Relaxed structures: LiInO2

In LiInO2, one O atom in 14 was replaced by N or As. All runs used one cell of 28 atoms, in which the atoms and the lattice relaxed.

N substituting for O in LiInO2 (R-3m), 1 in 14, spin-polarized, relaxed in PBEsol (VASP):
28
Lattice="-4.9519 -1.598 -4.613 -4.9516 -3.1955 3.6899 -4.9507 4.7915 0.9222" pbc="T T T"
N -6.139 -0.005 -3.695
Li -7.425 1.779 -2.788
Li -7.426 -1.678 -2.6
O -8.709 -3.194 -1.854
O -8.712 3.186 -1.859
O -8.706 -0.041 -1.832
In -5.006 -0.001 -1.836
In -9.958 -1.594 -0.94
O -6.152 -1.633 -0.907
In -9.888 1.588 -0.928
O -6.15 1.639 -0.895
Li -7.431 -3.201 -0.007
O -11.104 0.029 0.009
Li -7.419 0.026 0.04
O -3.754 -0.004 -0.047
In -0.056 -0.018 -0.01
Li -7.419 3.142 0.001
O -8.712 -1.606 0.923
In -4.937 -1.602 0.912
O -8.689 1.592 0.915
In -4.909 1.592 0.917
O -6.153 -3.204 1.802
In -9.889 -0.002 1.842
O -6.149 -0.001 1.782
O -6.149 3.138 1.863
Li -7.425 -1.708 2.606
Li -7.421 1.624 2.732
O -8.706 0.029 3.704

As substituting for O in LiInO2 (R-3m), 1 in 14, spin-polarized, relaxed in PBEsol (VASP):
{"group": "R3", "cell": {"a": 8.564, "c": 15.411}, "sites": [["As", "3a", 0, 0, 0.6428], ["In", "3a", 0, 0, 0.437], ["In", "9b", 0.0467, 0.2356, 0.0972], ["In", "9b", 0.1401, 0.7134, 0.4287], ["Li", "3a", 0, 0, 0.9319], ["Li", "9b", 0.0143, 0.4114, 0.2681], ["Li", "9b", 0.1383, 0.6828, 0.9311], ["O", "3a", 0, 0, 0.1781], ["O", "9b", 0.0386, 0.2283, 0.3519], ["O", "9b", 0.0472, 0.2387, 0.8408], ["O", "9b", 0.1318, 0.7161, 0.1692], ["O", "9b", 0.1553, 0.7168, 0.6831]]}
